Relaxed structures: Zn2GaMg

A uniaxial stress strained Zn2GaMg along [001]. Positive strain is tensile. Indices refer to the conventional cell of the ordered crystal (Pmma). On the tetragonal axes of the simpler crystal in which Mg and Ga aren't told apart, [001] is of the type <001>. The atoms and the rest of the lattice relaxed, so that the only stress is the imposed one.

Zn2GaMg (Pmma), relaxed in r2SCAN:
{"group": "Pmma", "cell": {"a": 4.037, "b": 4.025, "c": 8.071}, "sites": [["Ga", "2e", 0.25, 0, 0.3498], ["Mg", "2f", 0.25, 0.5, 0.6396], ["Zn", "2e", 0.25, 0, 0.8867], ["Zn", "2f", 0.25, 0.5, 0.1058]]}

Zn2GaMg (Pmma), relaxed in HSE06:
{"group": "Pmma", "cell": {"a": 4.086, "b": 4.089, "c": 8.182}, "sites": [["Ga", "2e", 0.25, 0, 0.3535], ["Mg", "2f", 0.25, 0.5, 0.637], ["Zn", "2e", 0.25, 0, 0.8876], ["Zn", "2f", 0.25, 0.5, 0.1103]]}

Zn2GaMg (Pmma), -2% uniaxial strain along [001], relaxed in r2SCAN:
{"group": "Pmma", "cell": {"a": 4.064, "b": 4.049, "c": 7.91}, "sites": [["Ga", "2e", 0.25, 0, 0.3505], ["Mg", "2f", 0.25, 0.5, 0.6399], ["Zn", "2e", 0.25, 0, 0.887], ["Zn", "2f", 0.25, 0.5, 0.1061]]}

Zn2GaMg (Pmma), -2% uniaxial strain along [001], relaxed in PBEsol:
{"group": "Pmma", "cell": {"a": 4.056, "b": 4.044, "c": 7.875}, "sites": [["Ga", "2e", 0.25, 0, 0.3515], ["Mg", "2f", 0.25, 0.5, 0.6403], ["Zn", "2e", 0.25, 0, 0.8879], ["Zn", "2f", 0.25, 0.5, 0.1062]]}

Zn2GaMg (Pmma), -2% uniaxial strain along [001], relaxed in HSE06:
{"group": "Pmma", "cell": {"a": 4.118, "b": 4.101, "c": 8.017}, "sites": [["Ga", "2e", 0.25, 0, 0.3543], ["Mg", "2f", 0.25, 0.5, 0.6375], ["Zn", "2e", 0.25, 0, 0.8869], ["Zn", "2f", 0.25, 0.5, 0.1096]]}

Zn2GaMg (Pmma), -1% uniaxial strain along [001], relaxed in r2SCAN:
{"group": "Pmma", "cell": {"a": 4.051, "b": 4.034, "c": 7.991}, "sites": [["Ga", "2e", 0.25, 0, 0.3502], ["Mg", "2f", 0.25, 0.5, 0.6397], ["Zn", "2e", 0.25, 0, 0.8867], ["Zn", "2f", 0.25, 0.5, 0.1059]]}

Zn2GaMg (Pmma), -1% uniaxial strain along [001], relaxed in PBEsol:
{"group": "Pmma", "cell": {"a": 4.042, "b": 4.03, "c": 7.956}, "sites": [["Ga", "2e", 0.25, 0, 0.3512], ["Mg", "2f", 0.25, 0.5, 0.6402], ["Zn", "2e", 0.25, 0, 0.8877], ["Zn", "2f", 0.25, 0.5, 0.1061]]}

Zn2GaMg (Pmma), -1% uniaxial strain along [001], relaxed in HSE06:
{"group": "Pmma", "cell": {"a": 4.099, "b": 4.091, "c": 8.099}, "sites": [["Ga", "2e", 0.25, 0, 0.3539], ["Mg", "2f", 0.25, 0.5, 0.6372], ["Zn", "2e", 0.25, 0, 0.8873], ["Zn", "2f", 0.25, 0.5, 0.1099]]}

Zn2GaMg (Pmma), +1% uniaxial strain along [001], relaxed in r2SCAN:
{"group": "Pmma", "cell": {"a": 4.03, "b": 4.018, "c": 8.152}, "sites": [["Ga", "2e", 0.25, 0, 0.3486], ["Mg", "2f", 0.25, 0.5, 0.6395], ["Zn", "2e", 0.25, 0, 0.8867], ["Zn", "2f", 0.25, 0.5, 0.1056]]}

Zn2GaMg (Pmma), +1% uniaxial strain along [001], relaxed in PBEsol:
{"group": "Pmma", "cell": {"a": 4.022, "b": 4.006, "c": 8.116}, "sites": [["Ga", "2e", 0.25, 0, 0.3497], ["Mg", "2f", 0.25, 0.5, 0.6398], ["Zn", "2e", 0.25, 0, 0.8876], ["Zn", "2f", 0.25, 0.5, 0.1058]]}

Zn2GaMg (Pmma), +1% uniaxial strain along [001], relaxed in HSE06:
{"group": "Pmma", "cell": {"a": 4.078, "b": 4.086, "c": 8.263}, "sites": [["Ga", "2e", 0.25, 0, 0.3527], ["Mg", "2f", 0.25, 0.5, 0.6369], ["Zn", "2e", 0.25, 0, 0.8879], ["Zn", "2f", 0.25, 0.5, 0.1103]]}

Zn2GaMg (Pmma), +2% uniaxial strain along [001], relaxed in r2SCAN:
{"group": "Pmma", "cell": {"a": 4.027, "b": 4.01, "c": 8.233}, "sites": [["Ga", "2e", 0.25, 0, 0.3469], ["Mg", "2f", 0.25, 0.5, 0.6394], ["Zn", "2e", 0.25, 0, 0.8868], ["Zn", "2f", 0.25, 0.5, 0.1053]]}

Zn2GaMg (Pmma), +2% uniaxial strain along [001], relaxed in PBEsol:
{"group": "Pmma", "cell": {"a": 4.021, "b": 3.993, "c": 8.197}, "sites": [["Ga", "2e", 0.25, 0, 0.3483], ["Mg", "2f", 0.25, 0.5, 0.6397], ["Zn", "2e", 0.25, 0, 0.8877], ["Zn", "2f", 0.25, 0.5, 0.1056]]}

Zn2GaMg (Pmma), +2% uniaxial strain along [001], relaxed in HSE06:
{"group": "Pmma", "cell": {"a": 4.07, "b": 4.085, "c": 8.345}, "sites": [["Ga", "2e", 0.25, 0, 0.3512], ["Mg", "2f", 0.25, 0.5, 0.6368], ["Zn", "2e", 0.25, 0, 0.8883], ["Zn", "2f", 0.25, 0.5, 0.1102]]}

Zn2GaMg (Pmma), +2% uniaxial strain along [001], other dimensions held, relaxed in r2SCAN:
{"group": "Pmma", "cell": {"a": 4.037, "b": 4.025, "c": 8.233}, "sites": [["Ga", "2e", 0.25, 0, 0.3466], ["Mg", "2f", 0.25, 0.5, 0.6397], ["Zn", "2e", 0.25, 0, 0.887], ["Zn", "2f", 0.25, 0.5, 0.1051]]}

Zn2GaMg (Pmma), +2% uniaxial strain along [001], other dimensions held, relaxed in PBEsol:
{"group": "Pmma", "cell": {"a": 4.029, "b": 4.018, "c": 8.197}, "sites": [["Ga", "2e", 0.25, 0, 0.348], ["Mg", "2f", 0.25, 0.5, 0.6401], ["Zn", "2e", 0.25, 0, 0.8879], ["Zn", "2f", 0.25, 0.5, 0.1053]]}

Zn2GaMg (Pmma), +2% uniaxial strain along [001], other dimensions held, relaxed in HSE06:
{"group": "Pmma", "cell": {"a": 4.087, "b": 4.089, "c": 8.345}, "sites": [["Ga", "2e", 0.25, 0, 0.3511], ["Mg", "2f", 0.25, 0.5, 0.6368], ["Zn", "2e", 0.25, 0, 0.8883], ["Zn", "2f", 0.25, 0.5, 0.1102]]}
